Relaxed structures: SrPb2Ti3O9

One point defect at a time was put into SrPb2Ti3O9: O vacancy (site 6 of 9); Ti vacancy (site 2 of 3); Pb vacancy (site 1 of 2). The perfect cell has 30 atoms. Its lattice was held, and the atoms relaxed.

SrPb2Ti3O9 (Pm), relaxed in r2SCAN+rVV10:
{"group": "Pm", "cell": {"a": 5.619, "b": 3.892, "c": 8.776, "beta": 106.58}, "sites": [["O", "1a", 0.1613, 0, 0.3237], ["O", "1a", 0.4892, 0, 0.9998], ["O", "1a", 0.8356, 0, 0.665], ["O", "1b", 0.1535, 0.5, 0.834], ["O", "1b", 0.326, 0.5, 0.1628], ["O", "1b", 0.492, 0.5, 0.4934], ["O", "1b", 0.6605, 0.5, 0.8301], ["O", "1b", 0.829, 0.5, 0.1554], ["O", "1b", 0.9998, 0.5, 0.4979], ["Pb", "1a", 0.2592, 0, 0.6344], ["Pb", "1a", 0.5953, 0, 0.3015], ["Sr", "1a", 0.9582, 0, 0.9782], ["Ti", "1b", 0.1181, 0.5, 0.3111], ["Ti", "1b", 0.4589, 0.5, 0.9752], ["Ti", "1b", 0.7831, 0.5, 0.6473]]}

A neutral O vacancy (site 6 of 9) in SrPb2Ti3O9 (Pm), 30-atom cell, relaxed in r2SCAN:
29
Lattice="-5.6938 3.8863 0.1002 -5.6938 -3.8863 0.1002 3.546 0 8.4511" pbc="T T T"
O -2.901 -0.016 0.093
O -8.595 0.016 0.193
O -4.525 1.943 1.284
O -4.365 -1.943 1.387
O -7.084 -1.943 1.478
Pb -2.589 -0.305 2.547
Pb -8.283 0.305 2.647
Ti -5.727 -1.943 2.668
O 0.015 -0.023 2.769
O -5.679 0.023 2.869
Ti -5.348 1.943 2.881
O -3.933 -1.943 4.266
O -4.043 1.943 4.345
O -1.112 1.943 4.312
O -1.116 -1.943 4.356
Pb 0.07 0.066 5.362
Ti -2.623 -1.943 5.528
Pb -5.624 -0.066 5.462
Ti -2.639 1.943 5.531
O -2.402 0.023 5.755
O -8.096 -0.023 5.856
O -0.919 -1.943 7.111
O -0.823 1.943 7.085
O -3.711 -1.943 7.175
O -3.636 1.943 7.271
Ti 0.49 -1.943 8.209
Sr 3.415 0.012 8.242
Sr -2.278 -0.012 8.343
Ti 0.545 1.943 8.276

A neutral O vacancy (site 6 of 9) in SrPb2Ti3O9 (Pm), 30-atom cell, relaxed in PBEsol:
29
Lattice="-5.6163 3.8854 0.1699 -5.6163 -3.8854 0.1699 3.3918 0 8.3058" pbc="T T T"
O -2.888 -0.016 0.105
O -8.504 0.016 0.275
O -4.482 1.943 1.309
O -4.355 -1.943 1.397
O -7.065 -1.943 1.544
Pb -2.583 -0.284 2.584
Ti -5.657 -1.943 2.727
O -0.026 -0.027 2.709
Pb -8.2 0.284 2.754
O -5.642 0.027 2.878
Ti -5.293 1.943 2.921
O -3.988 -1.943 4.24
O -1.176 -1.943 4.27
O -1.157 1.943 4.259
O -4.051 1.943 4.366
Pb 0.103 0.071 5.325
Ti -2.611 -1.943 5.503
Pb -5.513 -0.071 5.495
Ti -2.581 1.943 5.55
O -2.467 0.012 5.714
O -8.083 -0.012 5.884
O -1.027 -1.943 6.999
O -0.949 1.943 6.969
O -3.784 -1.943 7.115
O -3.675 1.943 7.257
Ti 0.39 -1.943 8.114
Sr 3.278 0.02 8.122
Ti 0.442 1.943 8.194
Sr -2.339 -0.02 8.291

A neutral O vacancy (site 6 of 9) in SrPb2Ti3O9 (Pm), 30-atom cell, relaxed in r2SCAN+rVV10:
29
Lattice="-5.6158 3.8924 0.1783 -5.6158 -3.8924 0.1783 3.3791 0 8.3077" pbc="T T T"
O -2.888 -0.015 0.108
O -8.504 0.015 0.287
O -4.478 1.946 1.325
O -4.354 -1.946 1.41
O -7.062 -1.946 1.562
Pb -2.582 -0.279 2.583
Ti -5.65 -1.946 2.745
O -0.028 -0.024 2.715
Pb -8.198 0.279 2.761
O -5.644 0.024 2.893
Ti -5.315 1.946 2.921
O -3.998 -1.946 4.252
O -1.183 -1.946 4.282
O -1.161 1.946 4.267
O -4.062 1.946 4.371
Pb 0.091 0.064 5.332
Ti -2.623 -1.946 5.511
Pb -5.524 -0.064 5.511
Ti -2.595 1.946 5.546
O -2.475 0.012 5.714
O -8.091 -0.012 5.893
O -1.035 -1.946 7.008
O -0.959 1.946 6.982
O -3.793 -1.946 7.129
O -3.693 1.946 7.259
Ti 0.383 -1.946 8.122
Sr 3.27 0.021 8.127
Ti 0.434 1.946 8.2
Sr -2.346 -0.021 8.306

A neutral Ti vacancy (site 2 of 3) in SrPb2Ti3O9 (Pm), 30-atom cell, relaxed in r2SCAN:
29
Lattice="-5.6938 3.8863 0.1002 -5.6938 -3.8863 0.1002 3.546 0 8.4511" pbc="T T T"
Sr -5.73 -0.103 0.298
O -8.311 -0.003 0.31
O -4.205 -1.985 0.953
O -7.348 -2.414 1.275
O -4.391 2.097 1.256
O -7.072 2.3 1.69
Pb -8.885 0.614 2.744
Ti -5.649 1.952 2.746
O -5.562 0.134 2.764
Pb -2.319 0.306 2.905
O 0.135 -0.185 3.529
O -7.105 1.486 4.316
O -1.512 2.149 4.291
O -4.134 -1.686 4.716
O -4.284 1.418 4.697
Pb -5.794 -0.191 4.945
Pb 0.29 0.5 5.561
Ti -2.858 1.964 5.65
Ti -2.485 -1.81 5.731
O -8.873 -0.08 5.807
O -1.918 -0.045 5.795
O -6.114 -1.574 6.771
O -6.417 1.299 6.809
O -3.37 -1.831 7.324
O -3.357 1.742 7.418
O 0.388 -0.092 7.678
Ti -5.218 1.819 8.103
Sr 3.341 -0.022 8.257
Ti -5.004 -1.782 8.539

A neutral Ti vacancy (site 2 of 3) in SrPb2Ti3O9 (Pm), 30-atom cell, relaxed in PBEsol:
29
Lattice="-5.6163 3.8854 0.1699 -5.6163 -3.8854 0.1699 3.3918 0 8.3058" pbc="T T T"
Sr -5.632 -0.105 0.351
O -8.192 -0.005 0.426
O -4.155 -1.979 1.028
O -4.337 2.078 1.314
O -7.223 -2.431 1.372
O -7.038 2.312 1.672
O -5.587 0.131 2.774
Ti -5.636 1.947 2.762
Pb -2.374 0.266 2.891
Pb -8.804 0.532 2.867
O 0.061 -0.197 3.461
O -1.573 2.151 4.21
O -7.085 1.516 4.318
O -4.15 -1.705 4.69
O -4.291 1.433 4.657
Pb -5.776 -0.186 4.965
Pb 0.228 0.508 5.49
Ti -2.859 1.968 5.62
Ti -2.489 -1.814 5.714
O -1.971 -0.035 5.748
O -8.781 -0.067 5.858
O -6.165 -1.567 6.765
O -6.392 1.332 6.815
O -3.424 -1.817 7.279
O -3.371 1.739 7.376
O 0.318 -0.068 7.615
Sr 3.217 -0.002 8.119
Ti -5.189 1.837 8.152
Ti -5.033 -1.795 8.518

A neutral Ti vacancy (site 2 of 3) in SrPb2Ti3O9 (Pm), 30-atom cell, relaxed in r2SCAN+rVV10:
29
Lattice="-5.6158 3.8924 0.1783 -5.6158 -3.8924 0.1783 3.3791 0 8.3077" pbc="T T T"
Sr -5.628 -0.106 0.366
O -8.207 -0.011 0.43
O -4.14 -1.974 1.042
O -4.327 2.065 1.334
O -7.209 -2.418 1.387
O -7.029 2.313 1.682
O -5.603 0.128 2.798
Ti -5.638 1.945 2.784
Pb -2.384 0.276 2.876
Pb -8.803 0.524 2.884
O 0.047 -0.192 3.473
O -1.598 2.173 4.202
O -7.097 1.513 4.337
O -4.173 -1.706 4.709
O -4.31 1.428 4.679
Pb -5.789 -0.192 4.979
Pb 0.224 0.5 5.494
Ti -2.865 1.967 5.627
Ti -2.501 -1.812 5.716
O -1.973 -0.033 5.744
O -8.802 -0.07 5.875
O -6.186 -1.573 6.764
O -6.396 1.344 6.83
O -3.435 -1.819 7.285
O -3.381 1.743 7.384
O 0.313 -0.058 7.617
Sr 3.232 -0.003 8.125
Ti -5.191 1.842 8.171
Ti -5.036 -1.807 8.525

A neutral Pb vacancy (site 1 of 2) in SrPb2Ti3O9 (Pm), 30-atom cell, relaxed in r2SCAN:
29
Lattice="-5.6938 3.8863 0.1002 -5.6938 -3.8863 0.1002 3.546 0 8.4511" pbc="T T T"
O -8.386 0 0.284
O -4.374 -1.863 1.283
O -4.374 1.863 1.283
O -7.084 -2.166 1.482
O -7.084 2.166 1.482
Pb -3.1 0 2.501
Ti -5.781 -2.03 2.654
Ti -5.781 2.03 2.654
O -5.616 0 2.86
O 0.211 0 2.875
O -1.136 -1.968 4.257
O -1.136 1.968 4.257
O -4.139 -1.521 4.61
O -4.139 1.521 4.61
Pb -5.915 0 5.204
Pb 0.197 0 5.409
Ti -2.677 -1.857 5.589
Ti -2.677 1.857 5.589
O -8.16 0 5.703
O -2.125 0 5.896
O -6.219 -1.541 6.996
O -6.219 1.541 6.996
O -3.452 -1.933 7.28
O -3.452 1.933 7.28
O 0.52 0 8.288
Ti -5.089 -1.851 8.432
Sr -7.931 0 8.417
Ti -5.089 1.851 8.432
Sr -2.276 0 8.476

A neutral Pb vacancy (site 1 of 2) in SrPb2Ti3O9 (Pm), 30-atom cell, relaxed in PBEsol:
29
Lattice="-5.6163 3.8854 0.1699 -5.6163 -3.8854 0.1699 3.3918 0 8.3058" pbc="T T T"
O -8.282 0 0.372
O -4.304 -1.86 1.316
O -4.304 1.86 1.316
O -7.004 -2.192 1.535
O -7.004 2.192 1.535
Pb -3.06 0 2.621
Ti -5.709 -2.038 2.741
Ti -5.709 2.038 2.741
O -5.58 0 2.85
O 0.228 0 2.83
O -1.207 -1.957 4.176
O -1.207 1.957 4.176
O -4.147 -1.53 4.547
O -4.147 1.53 4.547
Pb -5.886 0 5.225
Pb 0.171 0 5.46
Ti -2.687 -1.867 5.573
Ti -2.687 1.867 5.573
O -8.151 0 5.714
O -2.173 0 5.857
O -0.644 -2.333 6.786
O -0.644 2.333 6.786
O -3.503 -1.937 7.223
O -3.503 1.937 7.223
O 0.384 0 8.1
Ti -5.136 -1.864 8.443
Sr -7.921 0 8.439
Sr -2.362 0 8.432
Ti -5.136 1.864 8.443

A neutral Pb vacancy (site 1 of 2) in SrPb2Ti3O9 (Pm), 30-atom cell, relaxed in r2SCAN+rVV10:
29
Lattice="-5.6158 3.8924 0.1783 -5.6158 -3.8924 0.1783 3.3791 0 8.3077" pbc="T T T"
O -8.297 0 0.384
O -4.297 -1.856 1.321
O -4.297 1.856 1.321
O -7.005 -2.189 1.54
O -7.005 2.189 1.54
Pb -3.066 0 2.65
Ti -5.72 -2.042 2.763
O 0.228 0 2.81
Ti -5.72 2.042 2.763
O -5.582 0 2.869
O -1.223 -1.963 4.168
O -1.223 1.963 4.168
O -4.167 -1.526 4.561
O -4.167 1.526 4.561
Pb -5.898 0 5.239
Pb 0.164 0 5.504
Ti -2.698 -1.871 5.581
Ti -2.698 1.871 5.581
O -8.144 0 5.715
O -2.178 0 5.859
O -6.264 -1.561 6.956
O -6.264 1.561 6.956
O -3.507 -1.944 7.23
O -3.507 1.944 7.23
O 0.368 0 8.091
Sr -2.37 0 8.448
Ti -5.145 -1.868 8.465
Sr -7.911 0 8.475
Ti -5.145 1.868 8.465
